Crystal record: Li2CaAg3 (P-3m1)

This crystal was derived from LiHg (Pm-3m) by replacing Hg by Mg, then replacing Mg by Ag, then replacing 33.3% of the Li by Ca in an ordered pattern.

Our DFT code relaxed the cell in PBE, with our DFT code's soft PAW datasets, plane waves to 420 eV, Gaussian smearing of 0.1 eV. A copy was also relaxed with the machine-learned potential PET-OMat-S and r2SCAN (our DFT code).

Computing times, on virtual CPUs of a shared Intel Xeon (Granite Rapids) server
Method | k-points | One run
PBE (our DFT code) | 9×9×7 | 20 s on 1 CPU
r2SCAN (our DFT code) | 9×9×7 | 75 s on 1 CPU
PET-OMat-S | n/a | under 1 s on 1 CPU
One run is the wall time to compute the 6-atom cell from scratch, at fixed geometry with those k-points, plus any analysis of its bands, orbitals and charges, which differs between methods.

The density of states is a broadened average over interpolated bands, and can be 20% or more from the value at the Fermi level itself. PBE: This metal's shear constants change too much with the k-mesh or smearing to give.

The crystal is trigonal, P-3m1 (No. 164), with a = 4.611 Å, c = 6.576 Å. Its sites are Ca 1b (0, 0, 1/2); Li 2d (1/3, 2/3, 0.166); Ag 2d (2/3, 1/3, 0.234), 1a (0, 0, 0).

Property | PBE | PET-OMat-S | r2SCAN
Formation energy (eV/atom) | −0.234 | −0.239 | n/a
Volume per atom (Å³) | 20.18 | 20.16 | 19.65
Bulk modulus (GPa) | 38 | 37 | 41
Density of states within 0.4 eV of E_F (states/eV per atom) | 0.38 | n/a | 0.36

It has no band gap in PBE. Local-orbital LDA in the program SIESTA disagrees on the volume per atom, giving 17.97 Å³.

At 0 K, PBE finds no imaginary vibration at the zone centre, though PET-OMat-S finds a vibration that is very soft or unstable.